Cr2HfZrTa2C6 (Pmm2)

Cr2HfZrTa2C6 was modelled from CrZrTaC3 (Imm2; itself made from TaC by substitution) by making a 1 + 1 superlattice of Zr and Hf (010) planes (on the ordered crystal's own axes).

How was it computed?
Structure relaxed by PBEsol in the program VASP. Also run on that structure: r2SCAN (VASP). Relaxed separately: the machine-learned potential SevenNet-0.

Computing times, on virtual CPUs of a shared Intel Xeon server
Method | k-points | One run
PBEsol (VASP) | 10×7×3 | not given
r2SCAN (VASP) | 10×7×3 | not given
SevenNet-0 | n/a | under 1 s on 1 CPU
PBEsol+DMFT (w2dynamics) | 12×8×4 | 14 min on 8 CPUs
One run is the wall time to compute the 12-atom cell from scratch, at fixed geometry with those k-points, plus any analysis of its bands, orbitals and charges, which differs between methods. DMFT's k-points and times are for primitive cells, which can have fewer atoms, and one run covers its bands and all the iterations of its loop.

The formation energy's elemental references include diamond-cubic C. The density of states is a broadened average over interpolated bands, and can be 20% or more from the value at the Fermi level itself. The spins were started parallel, and another order may lie lower. The k-mesh alone can make changes of about 3% in the density of states, so its trend here is hardly resolved.

Where are the atoms?
The crystal is orthorhombic, Pmm2 (No. 25), with a = 3.136 Å, b = 4.462 Å, c = 9.229 Å. Its sites are C 1c (1/2, 0, 0.162), 1b (0, 1/2, 0.661), 1c (1/2, 0, 0.495), 1b (0, 1/2, 0.992), 1c (1/2, 0, 0.843), 1b (0, 1/2, 0.346); Cr 1a (0, 0, 0.002), 1d (1/2, 1/2, 0.503); Hf 1a (0, 0, 0.666); Zr 1d (1/2, 1/2, 0.166); Ta 1a (0, 0, 0.333), 1d (1/2, 1/2, 0.831).

What does the calculation predict?
Property | PBEsol | SevenNet-0 | r2SCAN
Formation energy (eV/atom) | −0.428 | −0.417 | n/a
Spin moment per atom (μB) | 0.32 | n/a | 0.40
Volume per atom (Å³) | 10.76 | 11.10 | n/a
Bulk modulus (GPa) | n/a | 253 | n/a
Density of states within 0.4 eV of E_F (states/eV per atom) | 0.45 | n/a | 0.27

It has no band gap in PBEsol, and the states at the Fermi level are mainly Cr d. Dynamical mean-field theory (PBEsol+DMFT in w2dynamics; U = 4.5 eV and J = 0.7 eV on Cr d) describes the paramagnet at 600 K. Such results depend on U and J. The paramagnet is a bad metal, in which d electrons of Cr scatter too strongly to form quasiparticles, so it has no mass enhancement. It has unscreened d moments of up to 1.7 μB.

What is known of its stability?
At 0 K, SevenNet-0 finds no imaginary vibration in a supercell of 48 atoms.